Computed properties of La8SiGeP4Se2 (P-1)

This crystal was built from La4GeP2Se (P2/m) by rearranging the P and Se atoms into a pattern of space group P-1, then replacing 50% of the Ge by Si in an ordered pattern.

We optimised the atoms and lattice with plane-wave PBEsol in Quantum ESPRESSO, keeping the symmetry. For comparison we relaxed it with the machine-learned potential PET-MAD-S 1.6.

Computing times, on virtual CPUs of a shared Intel Xeon server
Method | k-points | One run
PBEsol (Quantum ESPRESSO) | 5×5×5 | 11 min on 16 CPUs
PET-MAD-S 1.6 | n/a | under 1 s on 1 CPU
One run is the wall time to compute the 16-atom cell from scratch, at fixed geometry with those k-points, plus any analysis of its bands, orbitals and charges, which differs between methods.

The formation energy's elemental references include orthorhombic P. The density of states is a broadened average over interpolated bands, and can be 20% or more from the value at the Fermi level itself.

The crystal is triclinic (P-1). Its primitive cell in fractional coordinates:
a, b, c = 8.507, 8.546, 8.546 Å; α, β, γ = 119.9°, 119.91°, 60.07°
P 0 0 0.5
P 0.5 0 0.5
P 0 0.5 0.5
P 0.5 0.5 0
Se 0.5 0.5 0.5
Se 0 0.5 0
Si 0 0 0
Ge 0.5 0 0
La 0.2514 0.2485 0.7437
La 0.7489 0.2422 0.7487
La 0.7486 0.7515 0.2563
La 0.2511 0.7578 0.2513
La 0.7543 0.2516 0.2515
La 0.249 0.2471 0.2549
La 0.751 0.7529 0.7451
La 0.2457 0.7484 0.7485

Property | PBEsol | PET-MAD-S 1.6
Formation energy (eV/atom) | −1.478 | −1.692
Volume per atom (Å³) | 27.51 | 28.55
Bulk modulus (GPa) | n/a | 63
Density of states within 0.4 eV of E_F (states/eV per atom) | 0.36 | n/a

It has no band gap in PBEsol.

At 0 K, PET-MAD-S 1.6 finds no imaginary vibration at the zone centre.